Relaxed structures: GaIn3N4

The amount of C in GaIn3N4 was varied, by putting it in place of one N atom (site 3 of 4) in cells of 32 and 8 atoms. In each cell the atoms and the lattice relaxed.

GaIn3N4 (P3m1), relaxed in PBE+D3 (SIESTA):
{"group": "P3m1", "cell": {"a": 3.499, "c": 11.396}, "sites": [["Ga", "1a", 0, 0, 0.2531], ["In", "1a", 0, 0, 0.7507], ["In", "1c", "2/3", "1/3", 0.0107], ["In", "1c", "2/3", "1/3", 0.4909], ["N", "1a", 0, 0, 0.4248], ["N", "1a", 0, 0, 0.9426], ["N", "1c", "2/3", "1/3", 0.2044], ["N", "1c", "2/3", "1/3", 0.6828]]}

C substituting for N (site 3 of 4) in GaIn3N4 (P3m1), 6.25% C, relaxed in PBEsol (Quantum ESPRESSO):
{"group": "P3m1", "cell": {"a": 6.876, "c": 11.288}, "sites": [["C", "1a", 0, 0, 0.9392], ["Ga", "1a", 0, 0, 0.2534], ["Ga", "3d", 0.0007, 0.5003, 0.2541], ["In", "1a", 0, 0, 0.7495], ["In", "1b", "1/3", "2/3", 0.0097], ["In", "1b", "1/3", "2/3", 0.4937], ["In", "3d", 0.3324, 0.1662, 0.0127], ["In", "3d", 0.3339, 0.167, 0.4905], ["In", "3d", 0.5008, 0.0016, 0.7509], ["N", "1a", 0, 0, 0.4246], ["N", "1b", "1/3", "2/3", 0.2025], ["N", "1b", "1/3", "2/3", 0.6847], ["N", "3d", 0.0017, 0.5009, 0.4251], ["N", "3d", 0.3349, 0.1674, 0.6803], ["N", "3d", 0.3354, 0.1677, 0.2052], ["N", "3d", 0.5007, 0.0013, 0.9421]]}

C substituting for N (site 3 of 4) in GaIn3N4 (P3m1), 6.25% C, relaxed in PBE+D3 (SIESTA):
{"group": "P3m1", "cell": {"a": 6.986, "c": 11.467}, "sites": [["C", "1a", 0, 0, 0.9394], ["Ga", "1a", 0, 0, 0.2538], ["Ga", "3d", 0.0005, 0.5003, 0.254], ["In", "1a", 0, 0, 0.7504], ["In", "1b", "1/3", "2/3", 0.0104], ["In", "1b", "1/3", "2/3", 0.4928], ["In", "3d", 0.3313, 0.1657, 0.0133], ["In", "3d", 0.3339, 0.167, 0.49], ["In", "3d", 0.5008, 0.0016, 0.7507], ["N", "1a", 0, 0, 0.4242], ["N", "1b", "1/3", "2/3", 0.2031], ["N", "1b", "1/3", "2/3", 0.6841], ["N", "3d", 0.0016, 0.5008, 0.4244], ["N", "3d", 0.3344, 0.1672, 0.6801], ["N", "3d", 0.3353, 0.1676, 0.2058], ["N", "3d", 0.5007, 0.0014, 0.9423]]}

C substituting for N (site 3 of 4) in GaIn3N4 (P3m1), 25% C, spin-polarized, relaxed in PBEsol (Quantum ESPRESSO):
8
Lattice="1.7111 0 2.9637 1.7111 0 -2.9637 0 11.5196 0" pbc="T T T"
Ga 0 2.96 0
N 0 4.883 0
In 0 8.619 0
C 0 10.798 0
In 1.711 0.219 0.988
N 1.711 2.386 0.988
In 1.711 5.66 0.988
N 1.711 7.789 0.988

C substituting for N (site 3 of 4) in GaIn3N4 (P3m1), 25% C, spin-polarized, relaxed in r2SCAN (VASP):
8
Lattice="1.7213 0 2.9814 1.7213 0 -2.9814 0 11.5704 0" pbc="T T T"
Ga 0 2.983 0
N 0 4.905 0
In 0 8.644 0
C 0 10.844 0
In 1.721 0.227 0.994
N 1.721 2.405 0.994
In 1.721 5.678 0.994
N 1.721 7.82 0.994
